Relaxed structures: IrNi2Cu

Films of IrNi2Cu with (110) faces were cut to different thicknesses. Each has the bulk's composition, and bare surfaces. Indices refer to the conventional cell of the ordered crystal (Pmmm). On the tetragonal axes of the simpler crystal in which Cu and Ir aren't told apart, (110) is of the type {101}. The in-plane lattice was held at the bulk's, and all atoms relaxed.

IrNi2Cu (Pmmm), spin-polarized, relaxed in PBE (Quantum ESPRESSO):
{"group": "Pmmm", "cell": {"a": 2.613, "b": 3.614, "c": 5.148}, "sites": [["Cu", "1c", 0, 0, 0.5], ["Ir", "1a", 0, 0, 0], ["Ni", "2t", 0.5, 0.5, 0.249]]}

The (110) surface of IrNi2Cu (Pmmm), 4.2 Å film, spin-polarized, relaxed in PBE (Quantum ESPRESSO):
8
Lattice="5.1476 0 0 0 4.4601 0 0 0 15.1185" pbc="T T F"
Cu 2.574 2.922 6.435
Ni 1.281 0.681 6.51
Ni 3.867 0.681 6.51
Ir 0 2.944 6.565
Ir 0 1.385 8.554
Ni 1.281 3.648 8.609
Ni 3.867 3.648 8.609
Cu 2.574 1.407 8.684

The (110) surface of IrNi2Cu (Pmmm), 6.4 Å film, spin-polarized, relaxed in PBE (Quantum ESPRESSO):
12
Lattice="5.1476 0 0 0 4.4601 0 0 0 17.237" pbc="T T F"
Cu 2.574 2.912 6.422
Ni 1.258 0.663 6.53
Ni 3.89 0.663 6.53
Ir 0 2.892 6.549
Ir 0 1.399 8.619
Cu 2.574 1.399 8.619
Ni 1.335 3.629 8.619
Ni 3.813 3.629 8.619
Ni 1.258 2.136 10.707
Ni 3.89 2.136 10.707
Ir 0 4.367 10.688
Cu 2.574 4.346 10.815

The (110) surface of IrNi2Cu (Pmmm), 8.5 Å film, spin-polarized, relaxed in PBE (Quantum ESPRESSO):
16
Lattice="5.1476 0 0 0 4.4601 0 0 0 19.3556" pbc="T T F"
Cu 2.574 2.939 6.438
Ni 1.261 0.68 6.525
Ni 3.887 0.68 6.525
Ir 0 2.926 6.549
Ir 0 1.395 8.607
Cu 2.574 1.406 8.605
Ni 1.299 3.632 8.64
Ni 3.849 3.632 8.64
Ni 1.299 2.097 10.715
Ni 3.849 2.097 10.715
Ir 0 4.334 10.749
Cu 2.574 4.322 10.75
Ni 1.261 0.588 12.831
Ni 3.887 0.588 12.831
Ir 0 2.803 12.807
Cu 2.574 2.789 12.917
